Relaxed structures: Na2TeO3

A uniaxial stress strained Na2TeO3 along [100]. Positive strain is tensile. The atoms and the rest of the lattice relaxed, so that the only stress is the imposed one.

Na2TeO3 (Pma2), relaxed in PBEsol:
{"group": "Pma2", "cell": {"a": 10.595, "b": 4.821, "c": 3.707}, "sites": [["Na", "4d", 0.0997, 0.2531, 0.032], ["O", "2c", 0.25, 0.3445, 0.5263], ["O", "4d", 0.1132, 0.7497, 0.1276], ["Te", "2c", 0.25, 0.7368, 0.4612]]}

Na2TeO3 (Pma2), -0.75% uniaxial strain along [100], relaxed in PBEsol:
{"group": "Pma2", "cell": {"a": 10.515, "b": 4.831, "c": 3.714}, "sites": [["Na", "4d", 0.1001, 0.2531, 0.0314], ["O", "2c", 0.25, 0.3453, 0.527], ["O", "4d", 0.1127, 0.7498, 0.1277], ["Te", "2c", 0.25, 0.7368, 0.4618]]}

Na2TeO3 (Pma2), +0.75% uniaxial strain along [100], relaxed in PBEsol:
{"group": "Pma2", "cell": {"a": 10.674, "b": 4.812, "c": 3.701}, "sites": [["Na", "4d", 0.0993, 0.253, 0.0327], ["O", "2c", 0.25, 0.3437, 0.5256], ["O", "4d", 0.1136, 0.7496, 0.1276], ["Te", "2c", 0.25, 0.7367, 0.4606]]}

Na2TeO3 (Pma2), +1.5% uniaxial strain along [100], relaxed in PBEsol:
{"group": "Pma2", "cell": {"a": 10.754, "b": 4.802, "c": 3.695}, "sites": [["Na", "4d", 0.0989, 0.2529, 0.0334], ["O", "2c", 0.25, 0.3429, 0.5249], ["O", "4d", 0.114, 0.7496, 0.1276], ["Te", "2c", 0.25, 0.7366, 0.46]]}

Na2TeO3 (Pma2), +1.5% uniaxial strain along [100], other dimensions held, relaxed in PBEsol:
{"group": "Pma2", "cell": {"a": 10.754, "b": 4.821, "c": 3.707}, "sites": [["Na", "4d", 0.099, 0.2531, 0.034], ["O", "2c", 0.25, 0.344, 0.5243], ["O", "4d", 0.1141, 0.7495, 0.1278], ["Te", "2c", 0.25, 0.7361, 0.459]]}
